Sr4PdCuZn2 (P-62m)

Sr4PdCuZn2 was built from Ba4PdCuZn2 (P-6m2) by replacing Ba by Sr, then rearranging the Cu and Pd atoms into a pattern of space group P-62m.

Method
The geometry is from r2SCAN (our DFT code, 500 eV cutoff) under symmetry constraints. Single-point runs followed with the hybrid HSE06 (our DFT code). Values from PBEsol (our DFT code) and the machine-learned potential PET-OMat-S follow a separate relaxation.

Computing times, on virtual CPUs of a shared AMD EPYC server
Method | k-points | One run
r2SCAN (our DFT code) | 5×5×2 | 3.3 min on 2 CPUs
r2SCAN (VASP) | 5×5×2 | not given
PBEsol (our DFT code) | 5×5×2 | 98 s on 2 CPUs
HSE06 (our DFT code) | 5×5×2 | 4.3 min on 16 CPUs
PET-OMat-S | n/a | under 1 s on 1 CPU
One run is the wall time to compute the 24-atom cell from scratch, at fixed geometry with those k-points, plus any analysis of its bands, orbitals and charges, which differs between methods.

HSE06 tends to make a metal's bands too wide and its moments too large, so a GGA is often nearer to measurement. The density of states is a broadened average over interpolated bands, and can be 20% or more from the value at the Fermi level itself. The k-mesh alone can make changes of about 3% in the density of states, so its trend here is hardly resolved.

Structure
data_Sr4PdCuZn2
_symmetry_space_group_name_H-M 'P-62m'
_symmetry_Int_Tables_number 189
_cell_length_a 7.574
_cell_length_b 7.574
_cell_length_c 16
_cell_angle_alpha 90
_cell_angle_beta 90
_cell_angle_gamma 120
loop_
_atom_site_label
_atom_site_fract_x
_atom_site_fract_y
_atom_site_fract_z
Cu1 0.3333 0.6667 0.5
Pd1 0 0 0.5
Zn1 0 0.3269 0
Zn2 0 0.6601 0.5
Pd2 0.3333 0.6667 0
Cu2 0 0 0
Sr1 0 0.3292 0.3707
Sr2 0 0.6621 0.1307

Stability
At 0 K, PET-OMat-S finds no imaginary vibration at the zone centre.

Properties
Method | Formation energy (eV/atom) | Volume per atom (Å³) | Bulk modulus (GPa) | Density of states within 0.4 eV of E_F (states/eV per atom)
r2SCAN | −0.313 | 33.12 | n/a | 0.69
HSE06 | n/a | n/a | n/a | 0.60
PBEsol | −0.277 | 31.80 | n/a | 0.72
PET-OMat-S | −0.325 | 34.10 | 30 | n/a

It has no band gap in r2SCAN. It has none in HSE06 either.